Relaxed structures: Ga5P3AsSb

In Ga5P3AsSb, every Ga atom was replaced by B, Al or In. Each began in the structure of Ga5P3AsSb, and the atoms and the lattice relaxed within its symmetry.

B5P3AsSb (R3m), relaxed in PBEsol (VASP) (doubtful: it relaxed to a cell whose proportions differ from the given one's by over 8%):
{"group": "R3m", "cell": {"a": 3.339, "c": 41.007}, "sites": [["As", "3a", 0, 0, 0.9458], ["B", "3a", 0, 0, 0.1991], ["B", "3a", 0, 0, 0.4068], ["B", "3a", 0, 0, 0.5952], ["B", "3a", 0, 0, 0.8028], ["B", "3a", 0, 0, 0.9953], ["P", "3a", 0, 0, 0.1513], ["P", "3a", 0, 0, 0.5477], ["P", "3a", 0, 0, 0.7549], ["Sb", "3a", 0, 0, 0.3511]]}

Al5P3AsSb (Cm), held on the lattice of Ga5P3AsSb, relaxed in r2SCAN (VASP):
{"group": "Cm", "cell": {"a": 6.895, "b": 3.984, "c": 16.451, "beta": 98.0}, "sites": [["Al", "2a", 0.0959, 0.5, 0.7877], ["Al", "2a", 0.1992, 0, 0.5976], ["Al", "2a", 0.3024, 0.5, 0.4076], ["Al", "2a", 0.4059, 0, 0.2178], ["Al", "2a", 0.496, 0.5, 0.9879], ["As", "2a", 0.4461, 0.5, 0.8382], ["P", "2a", 0.0476, 0.5, 0.6426], ["P", "2a", 0.1508, 0, 0.4525], ["P", "2a", 0.2541, 0.5, 0.2623], ["Sb", "2a", 0.3519, 0, 0.0557]]}

Al5P3AsSb (started in Cm), held on the lattice of Ga5P3AsSb, relaxed in PBEsol (VASP) (doubtful: it relaxed to a cell whose proportions differ from the given one's by over 8%):
{"group": "R3m", "cell": {"a": 3.972, "c": 48.749}, "sites": [["Al", "3a", 0, 0, 0.1991], ["Al", "3a", 0, 0, 0.4062], ["Al", "3a", 0, 0, 0.5956], ["Al", "3a", 0, 0, 0.8027], ["Al", "3a", 0, 0, 0.9958], ["As", "3a", 0, 0, 0.9459], ["P", "3a", 0, 0, 0.1507], ["P", "3a", 0, 0, 0.5473], ["P", "3a", 0, 0, 0.7542], ["Sb", "3a", 0, 0, 0.3522]]}
